Relaxed structures: WS2

In strained WS2, one S atom in 16 was replaced by Cl or As. All runs used one cell of 24 atoms, in which the atoms and the lattice normal to the strained plane relaxed.

Cl substituting for S in WS2 (P63/mmc), under +2.4% of biaxial strain in the (0001) plane, 1 in 16, relaxed in PBE+D3(BJ):
{"group": "P3m1", "cell": {"a": 6.457, "c": 12.059}, "sites": [["Cl", "1a", 0, 0, 0.6128], ["S", "1a", 0, 0, 0.8755], ["S", "1c", "2/3", "1/3", 0.1211], ["S", "1c", "2/3", "1/3", 0.3785], ["S", "3d", 0.002, 0.501, 0.8804], ["S", "3d", 0.1666, 0.3331, 0.1213], ["S", "3d", 0.1668, 0.3336, 0.3783], ["S", "3d", 0.5006, 0.0012, 0.6223], ["W", "1a", 0, 0, 0.2499], ["W", "1c", "2/3", "1/3", 0.7513], ["W", "3d", 0.1707, 0.3415, 0.7516], ["W", "3d", 0.5001, 0.0003, 0.2498]]}

As substituting for S in WS2 (P63/mmc), under +2.4% of biaxial strain in the (0001) plane, 1 in 16, relaxed in PBE+D3(BJ):
{"group": "P3m1", "cell": {"a": 6.457, "c": 11.962}, "sites": [["As", "1a", 0, 0, 0.6071], ["S", "1a", 0, 0, 0.8778], ["S", "1c", "2/3", "1/3", 0.1216], ["S", "1c", "2/3", "1/3", 0.3801], ["S", "3d", 0.0006, 0.5003, 0.6222], ["S", "3d", 0.1661, 0.3322, 0.3799], ["S", "3d", 0.1669, 0.3338, 0.1211], ["S", "3d", 0.5015, 0.003, 0.8796], ["W", "1a", 0, 0, 0.2502], ["W", "1c", "2/3", "1/3", 0.7498], ["W", "3d", 0.0001, 0.5001, 0.2509], ["W", "3d", 0.1675, 0.335, 0.7507]]}
